Monoclinic Fe2CoCu from first principles

This crystal was modelled from Fe2CoPd (P2/m; itself made from Co by substitution) by replacing Pd by Cu.

VASP relaxed the cell in PBE, with PBE PAW potentials (Fe, Co, Cu), a 500 eV cutoff, Gaussian smearing of 0.1 eV. A copy was also relaxed with the machine-learned potential PET-OMat-S.

Computing times, on virtual CPUs of a shared server
Method | k-points | One run
PBE (VASP) | 9×15×9 | 3.1 min on 2 CPUs
PET-OMat-S | n/a | under 1 s on 1 CPU
One run is the wall time to compute the 4-atom cell from scratch, at fixed geometry with those k-points, plus any analysis of its bands, orbitals and charges, which differs between methods.

The density of states is a broadened average over interpolated bands, and can be 20% or more from the value at the Fermi level itself. The Fermi velocity is from interpolated bands, which at times puts it 10 to 20% too low. Bulk Fe2CoCu was computed with parallel spins. At its relaxed geometry under PBE, the lower of two antiparallel starts ends about 95 meV per magnetic atom higher, and no other order was tried.

Monoclinic, P2/m (No. 10), with a = 4.419 Å, b = 2.524 Å, c = 4.425 Å, β = 110.0°
Fe 1g (1/2, 0, 1/2), 1f (0, 1/2, 1/2)
Co 1a (0, 0, 0)
Cu 1e (1/2, 1/2, 0)

Property | Method and value
Formation energy (eV/atom) | PBE gives 0.115, PET-OMat-S gives 0.113
Spin moment per atom (μB) | PBE gives 1.68
Volume per atom (Å³) | PBE gives 11.59, PET-OMat-S gives 11.50
Bulk modulus (GPa) | PET-OMat-S gives 153
Density of states at E_F (states/eV per atom) | PBE gives 0.86
Mean Fermi velocity (10⁵ m/s) | PBE gives 3.0

It has no band gap in PBE, and the states at the Fermi level are mainly Fe d and Co d.

At 0 K, PET-OMat-S finds no imaginary vibration in a supercell of 64 atoms. In PBE it is unstable against its elements.